Relaxed structures: Ba2IrGaN

The amount of O in Ba2IrGaN was varied, by putting it in place of one N atom in cells of 40 and 20 atoms. In each cell the atoms and the lattice relaxed.

Ba2IrGaN (P4/mmm), relaxed in LDA (GPAW):
{"group": "P4/mmm", "cell": {"a": 5.716, "c": 3.697}, "sites": [["Ba", "2e", 0, 0.5, 0.5], ["Ga", "1c", 0.5, 0.5, 0], ["Ir", "1a", 0, 0, 0], ["N", "1b", 0, 0, 0.5]]}

Ba2IrGaN (P4/mmm), relaxed in SCAN (VASP) (doubtful: the cell's symmetry or starting geometry may have kept it from a lower structure):
{"group": "P4/mmm", "cell": {"a": 5.857, "c": 3.719}, "sites": [["Ba", "2e", 0, 0.5, 0.5], ["Ga", "1c", 0.5, 0.5, 0], ["Ir", "1a", 0, 0, 0], ["N", "1b", 0, 0, 0.5]]}

O substituting for N in Ba2IrGaN (P4/mmm), 12.5% O, relaxed in r2SCAN (our DFT code) (doubtful: the cells may differ in a second way, such as a distortion that only some of them made, so their differences needn't come from the stated change):
{"group": "I4/mmm", "cell": {"a": 11.769, "c": 15.017}, "sites": [["Ba", "8i", 0, 0.2503, 0], ["Ba", "8j", 0, 0.2457, 0.5], ["Ba", "16n", 0, 0.2512, 0.2495], ["Ga", "16m", 0.2494, 0.2494, 0.399], ["Ir", "4e", 0, 0, 0.1249], ["Ir", "4e", 0, 0, 0.3685], ["Ir", "8g", 0, 0.5, 0.1245], ["N", "2a", 0, 0, 0], ["N", "4c", 0, 0.5, 0], ["N", "4d", 0, 0.5, 0.25], ["N", "4e", 0, 0, 0.2474], ["O", "2b", 0, 0, 0.5]]}

O substituting for N in Ba2IrGaN (P4/mmm), 12.5% O, relaxed in PBEsol (our DFT code):
{"group": "I4/mmm", "cell": {"a": 11.479, "c": 14.991}, "sites": [["Ba", "8i", 0, 0.2504, 0], ["Ba", "8j", 0, 0.2464, 0.5], ["Ba", "16n", 0, 0.2513, 0.2494], ["Ga", "16m", 0.2493, 0.2493, 0.3805], ["Ir", "4e", 0, 0, 0.125], ["Ir", "4e", 0, 0, 0.3689], ["Ir", "8g", 0, 0.5, 0.1248], ["N", "2a", 0, 0, 0], ["N", "4c", 0, 0.5, 0], ["N", "4d", 0, 0.5, 0.25], ["N", "4e", 0, 0, 0.2477], ["O", "2b", 0, 0, 0.5]]}

O substituting for N in Ba2IrGaN (P4/mmm), 12.5% O, relaxed in HSE06 (our DFT code) (doubtful: the cells may differ in a second way, such as a distortion that only some of them made, so their differences needn't come from the stated change):
{"group": "I4/mmm", "cell": {"a": 11.761, "c": 14.954}, "sites": [["Ba", "8i", 0, 0.2501, 0], ["Ba", "8j", 0, 0.2447, 0.5], ["Ba", "16n", 0, 0.2512, 0.2494], ["Ga", "16m", 0.2494, 0.2494, 0.3979], ["Ir", "4e", 0, 0, 0.1251], ["Ir", "4e", 0, 0, 0.368], ["Ir", "8g", 0, 0.5, 0.1244], ["N", "2a", 0, 0, 0], ["N", "4c", 0, 0.5, 0], ["N", "4d", 0, 0.5, 0.25], ["N", "4e", 0, 0, 0.247], ["O", "2b", 0, 0, 0.5]]}

O substituting for N in Ba2IrGaN (P4/mmm), 25% O, relaxed in r2SCAN (our DFT code) (doubtful: the cells may differ in a second way, such as a distortion that only some of them made, so their differences needn't come from the stated change):
{"group": "I4/mmm", "cell": {"a": 8.308, "c": 15.06}, "sites": [["Ba", "8f", 0.25, 0.25, 0.25], ["Ba", "8h", 0.2469, 0.2469, 0.5], ["Ga", "8g", 0, 0.5, 0.0995], ["Ir", "4e", 0, 0, 0.1246], ["Ir", "4e", 0, 0, 0.3685], ["N", "2a", 0, 0, 0], ["N", "4e", 0, 0, 0.2472], ["O", "2b", 0, 0, 0.5]]}

O substituting for N in Ba2IrGaN (P4/mmm), 25% O, relaxed in PBEsol (our DFT code):
{"group": "I4/mmm", "cell": {"a": 8.104, "c": 15.024}, "sites": [["Ba", "8f", 0.25, 0.25, 0.25], ["Ba", "8h", 0.2472, 0.2472, 0.5], ["Ga", "8g", 0, 0.5, 0.1158], ["Ir", "4e", 0, 0, 0.1247], ["Ir", "4e", 0, 0, 0.369], ["N", "2a", 0, 0, 0], ["N", "4e", 0, 0, 0.2476], ["O", "2b", 0, 0, 0.5]]}

O substituting for N in Ba2IrGaN (P4/mmm), 25% O, relaxed in LDA (GPAW):
{"group": "I4/mmm", "cell": {"a": 8.053, "c": 14.862}, "sites": [["Ba", "8f", 0.25, 0.25, 0.25], ["Ba", "8h", 0.2471, 0.2471, 0.5], ["Ga", "8g", 0, 0.5, 0.1173], ["Ir", "4e", 0, 0, 0.1249], ["Ir", "4e", 0, 0, 0.3693], ["N", "2a", 0, 0, 0], ["N", "4e", 0, 0, 0.2479], ["O", "2b", 0, 0, 0.5]]}

O substituting for N in Ba2IrGaN (P4/mmm), 25% O, relaxed in SCAN (VASP) (doubtful: the cells may differ in a second way, such as a distortion that only some of them made, so their differences needn't come from the stated change):
{"group": "I4/mmm", "cell": {"a": 8.269, "c": 14.993}, "sites": [["Ba", "8f", 0.25, 0.25, 0.25], ["Ba", "8h", 0.2465, 0.2465, 0.5], ["Ga", "8g", 0, 0.5, 0.1044], ["Ir", "4e", 0, 0, 0.1242], ["Ir", "4e", 0, 0, 0.3677], ["N", "2a", 0, 0, 0], ["N", "4e", 0, 0, 0.2464], ["O", "2b", 0, 0, 0.5]]}

O substituting for N in Ba2IrGaN (P4/mmm), 25% O, relaxed in HSE06 (our DFT code) (doubtful: the cells may differ in a second way, such as a distortion that only some of them made, so their differences needn't come from the stated change):
{"group": "I4/mmm", "cell": {"a": 8.303, "c": 15.002}, "sites": [["Ba", "8f", 0.25, 0.25, 0.25], ["Ba", "8h", 0.2467, 0.2467, 0.5], ["Ga", "8g", 0, 0.5, 0.1003], ["Ir", "4e", 0, 0, 0.1249], ["Ir", "4e", 0, 0, 0.368], ["N", "2a", 0, 0, 0], ["N", "4e", 0, 0, 0.2469], ["O", "2b", 0, 0, 0.5]]}
